Relaxed structures: Pd3Au12In

One point defect at a time was put into Pd3Au12In: Au vacancy (site 4 of 5); Au interstitial. The perfect cell has 32 atoms. Its lattice was held, and the atoms relaxed.

Pd3Au12In (P4/mmm), relaxed in r2SCAN:
{"group": "P4/mmm", "cell": {"a": 4.103, "c": 16.332}, "sites": [["Au", "1c", 0.5, 0.5, 0], ["Au", "1d", 0.5, 0.5, 0.5], ["Au", "2h", 0.5, 0.5, 0.2453], ["Au", "4i", 0, 0.5, 0.1228], ["Au", "4i", 0, 0.5, 0.3693], ["In", "1b", 0, 0, 0.5], ["Pd", "1a", 0, 0, 0], ["Pd", "2g", 0, 0, 0.2462]]}

Pd3Au12In (P4/mmm), relaxed in PBEsol:
{"group": "P4/mmm", "cell": {"a": 4.061, "c": 16.207}, "sites": [["Au", "1c", 0.5, 0.5, 0], ["Au", "1d", 0.5, 0.5, 0.5], ["Au", "2h", 0.5, 0.5, 0.2452], ["Au", "4i", 0, 0.5, 0.1227], ["Au", "4i", 0, 0.5, 0.3691], ["In", "1b", 0, 0, 0.5], ["Pd", "1a", 0, 0, 0], ["Pd", "2g", 0, 0, 0.2459]]}

A neutral Au vacancy (site 4 of 5) in Pd3Au12In (P4/mmm), 32-atom cell, relaxed in r2SCAN:
31
Lattice="-4.1026 4.1026 0 -4.1026 -4.1026 0 4.1026 0 16.3324" pbc="T T T"
Pd -4.103 0.009 0.037
Pd 0 -0.009 0.037
Au -6.087 -2.051 0.082
Au -2.119 -2.051 0.082
Au -6.154 0 2.005
Au -2.051 0 2.005
Au -4.103 2.051 2.005
Au -2.114 -2.051 3.921
Au -1.989 2.051 3.921
Pd -4.103 0.01 3.979
Pd 0 -0.01 3.979
Au -4.103 -2.051 5.973
Au -6.154 0 5.968
Au -2.051 0 5.968
Au -4.103 2.051 6.013
Au -2.074 -2.051 8.136
In -4.103 0.014 8.148
In 0 -0.014 8.148
Au -2.029 2.051 8.136
Au 0 -2.051 10.313
Au -2.051 0 10.301
Au 2.051 0 10.301
Au 0 2.051 10.319
Pd -4.103 0 12.339
Pd 0 0 12.339
Au -2.05 -2.051 12.353
Au -2.053 2.051 12.353
Au 0 -2.051 14.373
Au -2.051 0 14.377
Au 2.051 0 14.377
Au 0 2.051 14.363

A neutral Au vacancy (site 4 of 5) in Pd3Au12In (P4/mmm), 32-atom cell, relaxed in PBEsol:
31
Lattice="-4.0606 4.0606 0 -4.0606 -4.0606 0 4.0606 0 16.2065" pbc="T T T"
Pd -4.061 0.004 0.04
Pd 0 -0.004 0.04
Au -6.031 -2.03 0.076
Au -2.09 -2.03 0.076
Au -6.091 0 1.987
Au -2.03 0 1.987
Au -4.061 2.03 1.988
Au -2.085 -2.03 3.896
Pd -4.061 0.004 3.941
Pd 0 -0.004 3.941
Au -1.976 2.03 3.896
Au -4.061 -2.03 5.929
Au -6.091 0 5.922
Au -2.03 0 5.922
Au -4.061 2.03 5.954
Au -2.047 -2.03 8.074
In -4.061 0.012 8.084
In 0 -0.012 8.084
Au -2.014 2.03 8.074
Au 0 -2.03 10.238
Au -2.03 0 10.223
Au 2.03 0 10.223
Au 0 2.03 10.24
Pd -4.061 0 12.249
Pd 0 0 12.249
Au -2.03 -2.03 12.258
Au -2.03 2.03 12.258
Au 0 -2.03 14.259
Au -2.03 0 14.268
Au 2.03 0 14.268
Au 0 2.03 14.259

A neutral Au interstitial in Pd3Au12In (P4/mmm), 32-atom cell, relaxed in r2SCAN:
33
Lattice="-4.1026 4.1026 0 -4.1026 -4.1026 0 4.1026 0 16.3324" pbc="T T T"
Au -2.358 0.008 1.652
Au -4.345 -1.983 1.795
Au -4.345 1.998 1.795
Au -6.362 0.008 1.92
Pd -0.477 0.008 3.507
Au -2.391 -1.87 3.726
Au -2.391 1.886 3.726
Pd -4.385 0.008 3.865
Au -6.774 0.008 5.16
Au -4.504 -2.213 5.691
Au -4.504 2.229 5.691
Au -2.489 0.008 6.064
Au -5.109 0.008 7.029
In 0.431 0.008 7.881
Au -1.611 -1.807 8.34
Au -1.611 1.823 8.34
In -3.535 0.008 8.929
Au 2.183 0.008 10.263
Au 0.216 -1.923 10.458
Au 0.216 1.939 10.458
Au -1.708 0.008 10.699
Pd -4.068 0.008 12.273
Au -1.964 -2.124 12.403
Au -1.964 2.139 12.403
Pd 0.161 0.008 12.527
Au -2.114 0.008 14.217
Au -0.023 -2.091 14.309
Au -0.023 2.107 14.309
Au 2.074 0.008 14.404
Pd -0.184 0.008 16.131
Au 1.919 -2.105 16.215
Au 1.919 2.121 16.215
Pd 4.012 0.008 16.298

A neutral Au interstitial in Pd3Au12In (P4/mmm), 32-atom cell, relaxed in PBEsol:
33
Lattice="-4.0606 4.0606 0 -4.0606 -4.0606 0 4.0606 0 16.2065" pbc="T T T"
Au -2.322 0.008 1.644
Au -4.291 -1.964 1.781
Au -4.291 1.98 1.781
Au -6.29 0.008 1.904
Pd -0.459 0.008 3.485
Au -2.352 -1.853 3.698
Au -2.352 1.869 3.698
Pd -4.327 0.008 3.831
Au -6.689 0.008 5.116
Au -4.44 -2.187 5.653
Au -4.44 2.202 5.653
Au -2.446 0.008 6.019
Au -5.057 0.008 6.972
In 0.402 0.008 7.827
Au -1.637 -1.805 8.276
Au -1.637 1.82 8.276
In -3.521 0.008 8.865
Au 2.159 0.008 10.191
Au 0.203 -1.9 10.373
Au 0.203 1.915 10.373
Au -1.7 0.008 10.605
Pd -4.025 0.008 12.183
Au -1.948 -2.099 12.304
Au -1.948 2.114 12.304
Pd 0.15 0.008 12.426
Au -2.09 0.008 14.112
Au -0.023 -2.068 14.198
Au -0.023 2.084 14.198
Au 2.049 0.008 14.287
Pd -0.175 0.008 16.01
Au 1.904 -2.081 16.09
Au 1.904 2.097 16.09
Pd 3.972 0.008 16.168
